Relaxed structures: KBaLaWO6

In KBaLaWO6, every La atom was replaced by Y or Bi. Each began in the structure of KBaLaWO6, and the atoms and the lattice relaxed within its symmetry.

KBaLaWO6 (F-43m), relaxed in r2SCAN (VASP):
{"group": "F-43m", "cell": {"a": 8.596}, "sites": [["Ba", "4b", 0, 0, 0.5], ["K", "4a", 0, 0, 0], ["La", "4c", 0.25, 0.25, 0.25], ["O", "24g", 0.0254, 0.25, 0.75], ["W", "4d", 0.25, 0.25, 0.75]]}

KBaLaWO6 (F-43m), relaxed in PBEsol (VASP):
{"group": "F-43m", "cell": {"a": 8.556}, "sites": [["Ba", "4b", 0, 0, 0.5], ["K", "4a", 0, 0, 0], ["La", "4c", 0.25, 0.25, 0.25], ["O", "24g", 0.0246, 0.25, 0.75], ["W", "4d", 0.25, 0.25, 0.75]]}

KBaLaWO6 (F-43m), relaxed in HSE06 (VASP):
{"group": "F-43m", "cell": {"a": 8.577}, "sites": [["Ba", "4b", 0, 0, 0.5], ["K", "4a", 0, 0, 0], ["La", "4c", 0.25, 0.25, 0.25], ["O", "24g", 0.0259, 0.25, 0.75], ["W", "4d", 0.25, 0.25, 0.75]]}

KBaYWO6 (F-43m), relaxed in PBEsol (VASP):
{"group": "F-43m", "cell": {"a": 8.31}, "sites": [["Ba", "4b", 0, 0, 0.5], ["K", "4a", 0, 0, 0], ["O", "24g", 0.0178, 0.25, 0.75], ["W", "4d", 0.25, 0.25, 0.75], ["Y", "4c", 0.25, 0.25, 0.25]]}

KBaYWO6 (F-43m), relaxed in HSE06 (VASP):
{"group": "F-43m", "cell": {"a": 8.326}, "sites": [["Ba", "4b", 0, 0, 0.5], ["K", "4a", 0, 0, 0], ["O", "24g", 0.0191, 0.25, 0.75], ["W", "4d", 0.25, 0.25, 0.75], ["Y", "4c", 0.25, 0.25, 0.25]]}

KBaBiWO6 (F-43m), relaxed in r2SCAN (VASP):
{"group": "F-43m", "cell": {"a": 8.504}, "sites": [["Ba", "4b", 0, 0, 0.5], ["Bi", "4c", 0.25, 0.25, 0.25], ["K", "4a", 0, 0, 0], ["O", "24g", 0.0233, 0.25, 0.75], ["W", "4d", 0.25, 0.25, 0.75]]}

KBaBiWO6 (F-43m), relaxed in PBEsol (VASP):
{"group": "F-43m", "cell": {"a": 8.477}, "sites": [["Ba", "4b", 0, 0, 0.5], ["Bi", "4c", 0.25, 0.25, 0.25], ["K", "4a", 0, 0, 0], ["O", "24g", 0.0229, 0.25, 0.75], ["W", "4d", 0.25, 0.25, 0.75]]}

KBaBiWO6 (F-43m), relaxed in HSE06 (VASP):
{"group": "F-43m", "cell": {"a": 8.484}, "sites": [["Ba", "4b", 0, 0, 0.5], ["Bi", "4c", 0.25, 0.25, 0.25], ["K", "4a", 0, 0, 0], ["O", "24g", 0.0238, 0.25, 0.75], ["W", "4d", 0.25, 0.25, 0.75]]}
